Crystal record: Cs2O6BrCl (Cm)

The starting structure is that of CsO3Br (R3m), with half of the Br replaced by Cl in one ordered arrangement.

How was it computed?
VASP relaxed the cell in PBEsol, with PBE PAW potentials (O, Cl, Br, Cs_sv), a 520 eV cutoff, Gaussian smearing of 0.02 eV. That geometry also served for the hybrid HSE06@PBE (GPAW). A copy was also relaxed with the machine-learned potential MACE-MPA-0.

The HSE06@PBE k-mesh misses a band edge, which was reached by a step of 0.65 eV along the PBEsol bands. The formation energy's elemental references include the Br2 molecule.

Where are the atoms?
data_Cs2O6BrCl
_symmetry_space_group_name_H-M 'Cm'
_symmetry_Int_Tables_number 8
_cell_length_a 6.616
_cell_length_b 6.385
_cell_length_c 9.236
_cell_angle_alpha 90
_cell_angle_beta 93
_cell_angle_gamma 90
loop_
_atom_site_label
_atom_site_fract_x
_atom_site_fract_y
_atom_site_fract_z
O1 0.3299 0.1884 0.7448
O2 0.5171 0 0.9338
O3 0.3152 0.2081 0.2344
O4 0.5229 0 0.4418
Cl1 0.4615 0 0.7734
Br1 0.4683 0 0.2625
Cs1 0.9966 0 0.9969
Cs2 0.0016 0 0.5041

What does the calculation predict?
Band gap (eV): PBEsol gives 4.03, HSE06@PBE gives 5.61
Formation energy (eV/atom): PBEsol gives −0.829, MACE-MPA-0 gives −0.899
Volume per atom (Å³): PBEsol gives 19.48, MACE-MPA-0 gives 22.31
Mean static permittivity: PBEsol gives 6.1

In PBEsol the gap is direct; the valence edge is mainly O p; the conduction edge is mainly O p and Br p.

What is known of its stability?
At 0 K, PBEsol finds no imaginary vibration at the zone centre.

Computing times, on virtual CPUs of a shared server
Method | k-points | One run
PBEsol (VASP) | 6×6×3 | not given
HSE06@PBE (GPAW) | 3×3×2 | 1.9 min on 4 CPUs
MACE-MPA-0 | n/a | under 1 s on 1 CPU
One run is the wall time to compute the 10-atom cell from scratch, at fixed geometry with those k-points, plus any analysis of its bands, orbitals and charges, which differs between methods.